Relaxed structures: GeSiC3

In GeSiC3, one C atom in 18 (site 6 of 6) was replaced by B, P or Sn. All runs used one cell of 30 atoms, in which the atoms and the lattice relaxed.

GeSiC3 (Cm), relaxed in HSE06:
{"group": "Cm", "cell": {"a": 10.342, "b": 2.848, "c": 7.62, "beta": 120.22}, "sites": [["C", "2a", 0.1206, 0.5, 0.156], ["C", "2a", 0.2173, 0, 0.8585], ["C", "2a", 0.282, 0.5, 0.1917], ["C", "2a", 0.2851, 0.5, 0.9869], ["C", "2a", 0.3654, 0, 0.3146], ["C", "2a", 0.4019, 0, 0.539], ["Ge", "2a", 0.0774, 0.5, 0.3765], ["Ge", "2a", 0.4894, 0.5, 0.9975], ["Si", "2a", 0.0067, 0, 0.6991], ["Si", "2a", 0.2543, 0, 0.6303]]}

B substituting for C (site 6 of 6) in GeSiC3 (Cm), 1 in 18, relaxed in r2SCAN:
30
Lattice="5.1685 4.339 -0.0107 -5.1685 4.339 0.0107 -3.7727 0 6.6531" pbc="T T T"
Ge -0.085 2.882 0.034
Ge 5.084 4.349 0.023
C 0.69 4.353 1.013
C 0.69 7.218 1.013
C 0.624 1.446 1.089
C -2.958 2.895 1.283
C 2.211 4.337 1.272
C -3.017 5.785 1.304
C -2.546 1.446 2.131
C -2.603 4.356 2.115
C -2.603 7.214 2.115
Ge -0.632 4.455 2.432
Ge -0.632 7.116 2.432
Ge -0.597 1.446 2.592
C -3.022 1.446 3.625
C -3.095 4.33 3.607
C -3.095 7.241 3.607
Si 0.197 3.063 4.11
Si -4.972 4.168 4.121
Si 0.302 5.785 4.216
Si -2.573 2.912 4.675
Si -7.741 4.32 4.686
Si -2.625 5.785 4.664
C -0.961 2.997 5.654
C -6.129 4.235 5.665
C -0.97 5.785 5.706
B -5.948 5.785 6.526
C -5.919 2.869 6.562
C -0.751 4.363 6.551
Ge -3.86 5.785 6.634

B substituting for C (site 6 of 6) in GeSiC3 (Cm), 1 in 18, relaxed in PBEsol:
30
Lattice="5.1759 4.2927 -0.0134 -5.1759 4.2927 0.0134 -3.7816 0 6.6425" pbc="T T T"
Ge -0.09 2.851 0.02
Ge 5.086 4.304 0.007
C 0.699 4.305 1.015
C 0.699 7.142 1.015
C 0.638 1.431 1.091
C -2.963 2.863 1.284
C 2.213 4.292 1.271
C -3.02 5.724 1.309
C -2.566 1.431 2.114
C -2.617 4.305 2.1
C -2.617 7.142 2.1
Ge -0.64 4.397 2.428
Ge -0.64 7.05 2.428
Ge -0.611 1.431 2.576
C -3.03 1.431 3.595
C -3.095 4.283 3.577
C -3.095 7.165 3.577
Si 0.218 3.015 4.14
Si -4.958 4.139 4.153
Si 0.307 5.724 4.23
Si -2.612 5.724 4.645
Si -2.555 2.88 4.653
Si -7.731 4.274 4.667
C -0.971 2.967 5.669
C -6.147 4.188 5.683
C -0.986 5.724 5.719
C -0.773 4.32 6.542
B -5.978 5.724 6.519
C -5.949 2.834 6.555
Ge -3.883 5.724 6.618

B substituting for C (site 6 of 6) in GeSiC3 (Cm), 1 in 18, relaxed in HSE06:
30
Lattice="5.156 4.3098 -0.0097 -5.156 4.3098 0.0097 -3.7624 0 6.6337" pbc="T T T"
Ge -0.088 2.864 0.029
Ge 5.068 4.319 0.019
C 0.691 4.322 1.015
C 0.691 7.171 1.015
C 0.625 1.437 1.087
C -2.95 2.874 1.281
C 2.206 4.309 1.272
C -3.009 5.746 1.306
C -2.55 1.437 2.114
C -2.6 4.324 2.102
C -2.6 7.168 2.102
Ge -0.635 4.414 2.427
Ge -0.635 7.079 2.427
Ge -0.608 1.437 2.574
C -3.019 1.437 3.604
C -3.083 4.3 3.586
C -3.083 7.193 3.586
Si 0.207 3.024 4.115
Si -4.949 4.159 4.125
Si 0.298 5.746 4.205
Si -2.605 5.746 4.645
Si -2.552 2.892 4.654
Si -7.708 4.291 4.663
C -0.957 2.979 5.649
C -6.113 4.204 5.658
C -0.964 5.746 5.699
C -5.908 2.847 6.543
C -0.752 4.336 6.533
B -5.94 5.746 6.51
Ge -3.853 5.746 6.617

P substituting for C (site 6 of 6) in GeSiC3 (Cm), 1 in 18, relaxed in r2SCAN:
30
Lattice="5.2936 4.3249 -0.0216 -5.2936 4.3249 0.0216 -3.8778 0 6.71" pbc="T T T"
Ge -0.091 2.855 0.026
Ge 5.203 4.353 0.004
C 0.699 4.33 1.015
C 0.699 7.203 1.015
C 0.583 1.442 1.145
C -3.054 2.895 1.31
C 2.239 4.313 1.288
C -3.21 5.767 1.407
C -2.713 4.313 2.138
C -2.713 7.22 2.138
C -2.603 1.442 2.166
Ge -0.696 4.522 2.411
Ge -0.696 7.011 2.411
Ge -0.629 1.442 2.686
C -3.173 4.299 3.629
C -3.173 7.234 3.629
C -3.028 1.442 3.668
Si 0.206 3.205 4.109
Si -5.087 4.003 4.13
Si 0.399 5.767 4.399
Si -2.637 5.767 4.613
Si -2.663 2.904 4.721
Si -7.956 4.304 4.742
C -1.01 3.077 5.646
C -6.304 4.131 5.668
C -1.055 5.767 5.78
C -6.108 2.832 6.64
C -0.814 4.376 6.618
P -6.038 5.767 6.569
Ge -3.715 5.767 6.608

P substituting for C (site 6 of 6) in GeSiC3 (Cm), 1 in 18, relaxed in PBEsol:
30
Lattice="5.3001 4.291 -0.0211 -5.3001 4.291 0.0211 -3.8821 0 6.6873" pbc="T T T"
Ge -0.101 2.835 0.02
Ge 5.199 4.317 -0.001
C 0.71 4.298 1.013
C 0.71 7.144 1.013
C 0.587 1.43 1.15
C -3.061 2.866 1.305
C 2.239 4.286 1.284
C -3.22 5.721 1.41
C -2.629 1.43 2.143
C -2.73 4.276 2.121
C -2.73 7.167 2.121
Ge -0.703 4.473 2.403
Ge -0.703 6.97 2.403
Ge -0.652 1.43 2.671
C -3.042 1.43 3.636
C -3.173 4.264 3.596
C -3.173 7.178 3.596
Si 0.225 3.154 4.13
Si -5.075 3.998 4.152
Si 0.405 5.721 4.387
Si -2.593 5.721 4.572
Si -2.644 2.881 4.696
Si -7.944 4.27 4.717
C -1.019 3.061 5.651
C -6.319 4.09 5.672
C -1.044 5.721 5.778
C -6.13 2.806 6.62
C -0.83 4.346 6.599
P -6.045 5.721 6.566
Ge -3.718 5.721 6.558

P substituting for C (site 6 of 6) in GeSiC3 (Cm), 1 in 18, relaxed in HSE06:
30
Lattice="5.2838 4.2965 -0.0143 -5.2838 4.2965 0.0143 -3.8615 0 6.6833" pbc="T T T"
Ge -0.094 2.836 0.021
Ge 5.19 4.325 0.007
C 0.697 4.3 1.019
C 0.697 7.158 1.019
C 0.586 1.432 1.142
C -3.048 2.872 1.304
C 2.235 4.289 1.289
C -3.201 5.729 1.4
C -2.603 1.432 2.142
C -2.71 4.283 2.119
C -2.71 7.174 2.119
Ge -0.705 4.484 2.403
Ge -0.705 6.973 2.403
Ge -0.634 1.432 2.673
C -3.006 1.432 3.644
C -3.161 4.268 3.605
C -3.161 7.189 3.605
Si 0.22 3.189 4.108
Si -5.064 3.971 4.123
Si 0.406 5.729 4.392
Si -2.617 5.729 4.586
Si -2.624 2.884 4.693
Si -7.908 4.277 4.708
C -0.993 3.063 5.637
C -6.277 4.098 5.652
C -1.062 5.729 5.773
P -6.023 5.729 6.545
C -6.097 2.809 6.61
C -0.813 4.352 6.596
Ge -3.701 5.729 6.585

Sn substituting for C (site 6 of 6) in GeSiC3 (Cm), 1 in 18, relaxed in r2SCAN:
30
Lattice="5.3047 4.4402 0.0048 -5.3047 4.4402 -0.0048 -3.8523 0 6.7685" pbc="T T T"
Ge -0.077 0.026 0.093
Ge -0.077 2.935 0.093
C 0.757 4.445 1.019
C 0.757 7.396 1.019
C 0.534 1.48 1.229
C -3.038 2.983 1.321
C 2.266 4.417 1.326
C -3.278 5.92 1.511
C -2.592 1.48 2.228
C -2.742 4.461 2.19
C -2.742 7.38 2.19
Ge -0.687 4.689 2.392
Ge -0.687 7.151 2.392
Ge -0.653 1.48 2.779
C -3.223 4.41 3.676
C -3.223 7.43 3.676
C -3.008 1.48 3.75
Si 0.171 3.36 4.086
Si -5.134 4.04 4.081
Si 0.43 5.92 4.389
Si -2.608 5.92 4.636
Si -2.672 3.027 4.774
Si -2.672 8.813 4.774
C -1.002 3.396 5.596
C -6.307 4.005 5.591
C -0.885 5.92 5.883
Sn -6.014 5.92 6.501
C -6.045 2.866 6.668
C -0.74 4.534 6.673
Ge -3.557 5.92 6.681

Sn substituting for C (site 6 of 6) in GeSiC3 (Cm), 1 in 18, relaxed in PBEsol:
30
Lattice="5.3093 4.4062 0.0102 -5.3093 4.4062 -0.0102 -3.8487 0 6.7416" pbc="T T T"
Ge -0.082 2.911 0.084
Ge 5.227 4.432 0.095
C 0.767 4.411 1.02
C 0.767 7.338 1.02
C 0.545 1.469 1.233
C -3.039 2.955 1.319
C 2.27 4.389 1.329
C -3.283 5.875 1.509
C -2.609 1.469 2.203
C -2.757 4.416 2.169
C -2.757 7.334 2.169
Ge -0.7 4.645 2.375
Ge -0.7 7.105 2.375
Ge -0.666 1.469 2.769
C -3.222 4.373 3.641
C -3.222 7.377 3.641
C -3.007 1.469 3.716
Si 0.188 3.333 4.095
Si -5.122 4.01 4.084
Si 0.439 5.875 4.392
Si -2.568 5.875 4.59
Si -2.647 3.004 4.748
Si -2.647 8.746 4.748
C -1 3.387 5.595
C -6.309 3.956 5.585
C -0.883 5.875 5.891
Sn -6.01 5.875 6.475
Ge -3.544 5.875 6.633
C -6.06 2.837 6.653
C -0.751 4.507 6.663

Sn substituting for C (site 6 of 6) in GeSiC3 (Cm), 1 in 18, relaxed in HSE06:
30
Lattice="5.2856 4.4136 0.0155 -5.2856 4.4136 -0.0155 -3.8247 0 6.7436" pbc="T T T"
Ge -0.082 0.026 0.091
Ge -0.082 2.917 0.091
C 0.753 4.417 1.023
C 0.753 7.353 1.023
C 0.536 1.471 1.23
C -3.025 2.959 1.316
C 2.261 4.397 1.331
C -3.261 5.885 1.501
C -2.591 1.471 2.203
C -2.731 4.428 2.169
C -2.731 7.341 2.169
Ge -0.692 4.654 2.383
Ge -0.692 7.115 2.383
Ge -0.656 1.471 2.771
C -2.99 1.471 3.726
C -3.201 4.383 3.651
C -3.201 7.387 3.651
Si 0.186 3.346 4.087
Si -5.1 4.01 4.072
Si 0.443 5.885 4.389
Si -2.574 5.885 4.61
Si -2.636 3.01 4.748
Si -2.636 8.759 4.748
C -0.986 3.382 5.59
C -6.272 3.974 5.574
C -0.865 5.885 5.877
Sn -5.985 5.885 6.468
C -6.013 2.846 6.647
C -0.728 4.51 6.662
Ge -3.529 5.885 6.657
